Relaxed structures: CuIn2SbS2

In CuIn2SbS2, every Sb atom was replaced by P or As. Each began in the structure of CuIn2SbS2, and the atoms and the lattice relaxed within its symmetry.

CuIn2AsS2 (I-4m2), held on the lattice of CuIn2SbS2, relaxed in PBEsol (GPAW):
{"group": "I-4m2", "cell": {"a": 4.209, "c": 16.834}, "sites": [["As", "2c", 0, 0.5, 0.25], ["Cu", "2a", 0, 0, 0], ["In", "4e", 0, 0, 0.3451], ["S", "4f", 0, 0.5, 0.567]]}
